Relaxed structures: Ba3In4Ge2

Films of Ba3In4Ge2 with (010) faces were cut to different thicknesses. Each has the bulk's composition, and bare surfaces. Indices refer to the conventional cell of the ordered crystal (C2/m). The in-plane lattice was held at the bulk's, and all atoms relaxed.

The (010) surface of Ba3In4Ge2 (C2/m), 4.8 Å film, relaxed in PBEsol:
18
Lattice="9.6537 -0.0032 0 -3.1789 11.9184 0 0 0 15.3786" pbc="T T F"
Ba 5.498 2.324 5.978
Ba 0.977 9.591 5.978
In 0.321 3.133 6.605
In 6.154 8.782 6.605
In 1.824 5.807 6.703
In 4.651 6.108 6.703
Ge 2.543 1.603 6.835
Ge 3.932 10.312 6.835
Ba -1.589 5.959 7.182
Ba 0 0 8.196
Ge 5.521 4.353 8.544
Ge 0.954 7.563 8.544
In 6.24 0.149 8.676
In 0.234 11.766 8.676
In 7.743 2.822 8.774
In -1.268 9.093 8.774
Ba 2.566 3.632 9.401
Ba 3.908 8.283 9.401

The (010) surface of Ba3In4Ge2 (C2/m), 7.1 Å film, relaxed in PBEsol:
27
Lattice="9.6537 -0.0032 0 -3.1789 11.9184 0 0 0 17.7573" pbc="T T F"
Ba 5.826 1.964 6.233
Ba 0.648 9.952 6.233
Ge 2.492 1.128 6.484
In 0.416 2.917 6.532
In 6.058 8.998 6.532
Ge 3.983 10.787 6.484
Ba -1.589 5.959 6.665
In 4.709 5.92 6.847
In 1.766 5.996 6.847
Ba 0 0 8.879
In 3.356 0.119 8.879
In 8.13 2.935 8.879
Ba 2.885 3.485 8.879
Ge 5.959 4.497 8.879
Ge 0.516 7.418 8.879
Ba 3.59 8.43 8.879
In -1.655 8.98 8.879
In 3.119 11.796 8.879
In 4.709 5.92 10.91
In 1.766 5.996 10.91
Ba -1.589 5.959 11.092
In 0.416 2.917 11.225
In 6.058 8.998 11.225
Ge 2.492 1.128 11.273
Ge 3.983 10.787 11.273
Ba 5.826 1.964 11.524
Ba 0.648 9.952 11.524

The (010) surface of Ba3In4Ge2 (C2/m), 9.5 Å film, relaxed in PBEsol:
36
Lattice="9.6537 -0.0032 0 -3.1789 11.9184 0 0 0 20.1359" pbc="T T F"
Ba 5.715 2.082 6.309
In 4.711 5.752 6.339
In 1.764 6.163 6.339
Ba 0.76 9.834 6.309
Ge 2.496 1.314 6.518
In 0.5 3.1 6.478
In 5.975 8.815 6.478
Ge 3.979 10.601 6.518
Ba -1.589 5.959 6.607
Ba 0 0 8.695
In 3.335 0.295 8.841
In 8.017 3.051 8.827
Ge 5.814 4.756 8.83
Ge 0.661 7.159 8.83
In -1.542 8.864 8.827
In 3.14 11.62 8.841
Ba 2.568 3.868 9.016
Ba 3.907 8.047 9.016
Ba 5.496 2.088 11.12
Ba 0.978 9.827 11.12
Ge 2.251 1.2 11.306
In 0.047 2.905 11.309
In 4.729 5.661 11.295
In 1.745 6.254 11.295
In 6.428 9.01 11.309
Ge 4.224 10.715 11.306
Ba -1.589 5.959 11.441
Ba 0 0 13.529
Ge 5.569 4.642 13.618
Ge 0.906 7.274 13.618
In 7.565 2.856 13.658
In -1.09 9.059 13.658
In 3.353 0.204 13.797
Ba 2.35 3.874 13.827
Ba 4.125 8.041 13.827
In 3.122 11.711 13.797
